Relaxed structures: TiCu2

Films of TiCu2 with (10-10) faces were cut to different thicknesses. Each has the bulk's composition, and bare surfaces. The in-plane lattice was held at the bulk's, and all atoms relaxed.

TiCu2 (P6/mmm), relaxed in r2SCAN+D3(BJ)-ATM:
{"group": "P6/mmm", "cell": {"a": 4.202, "c": 2.515}, "sites": [["Cu", "2d", "1/3", "2/3", 0.5], ["Ti", "1a", 0, 0, 0]]}

The (10-10) surface of TiCu2 (P6/mmm), 3.6 Å film, relaxed in r2SCAN:
3
Lattice="4.2184 0 0 0 2.5275 0 0 0 15.4228" pbc="T T F"
Cu 0 1.264 6.481
Ti 2.109 0 7.711
Cu 0 1.264 8.942

The (10-10) surface of TiCu2 (P6/mmm), 3.6 Å film, relaxed in PBEsol:
3
Lattice="4.1953 0 0 0 2.5119 0 0 0 15.4228" pbc="T T F"
Cu 0 1.256 6.485
Ti 2.098 0 7.711
Cu 0 1.256 8.938

The (10-10) surface of TiCu2 (P6/mmm), 3.6 Å film, relaxed in r2SCAN+D3(BJ)-ATM:
3
Lattice="4.2021 0 0 0 2.5156 0 0 0 15.4228" pbc="T T F"
Cu 0 1.258 6.478
Ti 2.101 0 7.711
Cu 0 1.258 8.945

The (10-10) surface of TiCu2 (P6/mmm), 7.3 Å film, relaxed in r2SCAN:
6
Lattice="4.2184 0 0 0 2.5275 0 0 0 19.0569" pbc="T T F"
Cu 0 1.264 6.508
Ti 2.109 0 7.775
Cu 0 1.264 8.917
Cu 2.109 1.264 10.14
Ti 0 0 11.282
Cu 2.109 1.264 12.549

The (10-10) surface of TiCu2 (P6/mmm), 7.3 Å film, relaxed in PBEsol:
6
Lattice="4.1953 0 0 0 2.5119 0 0 0 19.0569" pbc="T T F"
Cu 0 1.256 6.517
Ti 2.098 0 7.78
Cu 0 1.256 8.92
Cu 2.098 1.256 10.137
Ti 0 0 11.277
Cu 2.098 1.256 12.54

The (10-10) surface of TiCu2 (P6/mmm), 7.3 Å film, relaxed in r2SCAN+D3(BJ)-ATM:
6
Lattice="4.2021 0 0 0 2.5156 0 0 0 19.0569" pbc="T T F"
Cu 0 1.258 6.512
Ti 2.101 0 7.778
Cu 0 1.258 8.918
Cu 2.101 1.258 10.139
Ti 0 0 11.279
Cu 2.101 1.258 12.545

The (10-10) surface of TiCu2 (P6/mmm), 10.9 Å film, relaxed in r2SCAN:
9
Lattice="4.2184 0 0 0 2.5275 0 0 0 22.6911" pbc="T T F"
Cu 0 1.264 6.501
Ti 2.109 0 7.773
Cu 0 1.264 8.923
Cu 2.109 1.264 10.135
Ti 0 0 11.346
Cu 2.109 1.264 12.556
Cu 0 1.264 13.768
Ti 2.109 0 14.918
Cu 0 1.264 16.19

The (10-10) surface of TiCu2 (P6/mmm), 10.9 Å film, relaxed in PBEsol:
9
Lattice="4.1953 0 0 0 2.5119 0 0 0 22.6911" pbc="T T F"
Cu 0 1.256 6.524
Ti 2.098 0 7.793
Cu 0 1.256 8.934
Cu 2.098 1.256 10.142
Ti 0 0 11.346
Cu 2.098 1.256 12.549
Cu 0 1.256 13.757
Ti 2.098 0 14.898
Cu 0 1.256 16.168

The (10-10) surface of TiCu2 (P6/mmm), 10.9 Å film, relaxed in r2SCAN+D3(BJ)-ATM:
9
Lattice="4.2021 0 0 0 2.5156 0 0 0 22.6911" pbc="T T F"
Cu 0 1.258 6.511
Ti 2.101 0 7.783
Cu 0 1.258 8.931
Cu 2.101 1.258 10.14
Ti 0 0 11.346
Cu 2.101 1.258 12.551
Cu 0 1.258 13.76
Ti 2.101 0 14.908
Cu 0 1.258 16.18

The (10-10) surface of TiCu2 (P6/mmm), 14.5 Å film, relaxed in r2SCAN:
12
Lattice="4.2184 0 0 0 2.5275 0 0 0 26.3253" pbc="T T F"
Cu 0 1.264 6.482
Ti 2.109 0 7.758
Cu 0 1.264 8.913
Cu 2.109 1.264 10.127
Ti 0 0 11.337
Cu 2.109 1.264 12.556
Cu 0 1.264 13.769
Ti 2.109 0 14.988
Cu 0 1.264 16.198
Cu 2.109 1.264 17.413
Ti 0 0 18.567
Cu 2.109 1.264 19.843

The (10-10) surface of TiCu2 (P6/mmm), 14.5 Å film, relaxed in PBEsol:
12
Lattice="4.1953 0 0 0 2.5119 0 0 0 26.3253" pbc="T T F"
Cu 0 1.256 6.514
Ti 2.098 0 7.788
Cu 0 1.256 8.934
Cu 2.098 1.256 10.144
Ti 0 0 11.349
Cu 2.098 1.256 12.56
Cu 0 1.256 13.765
Ti 2.098 0 14.976
Cu 0 1.256 16.181
Cu 2.098 1.256 17.391
Ti 0 0 18.537
Cu 2.098 1.256 19.811

The (10-10) surface of TiCu2 (P6/mmm), 14.5 Å film, relaxed in r2SCAN+D3(BJ)-ATM:
12
Lattice="4.2021 0 0 0 2.5156 0 0 0 26.3253" pbc="T T F"
Cu 0 1.258 6.498
Ti 2.101 0 7.776
Cu 0 1.258 8.928
Cu 2.101 1.258 10.139
Ti 0 0 11.344
Cu 2.101 1.258 12.558
Cu 0 1.258 13.767
Ti 2.101 0 14.981
Cu 0 1.258 16.186
Cu 2.101 1.258 17.398
Ti 0 0 18.55
Cu 2.101 1.258 19.827
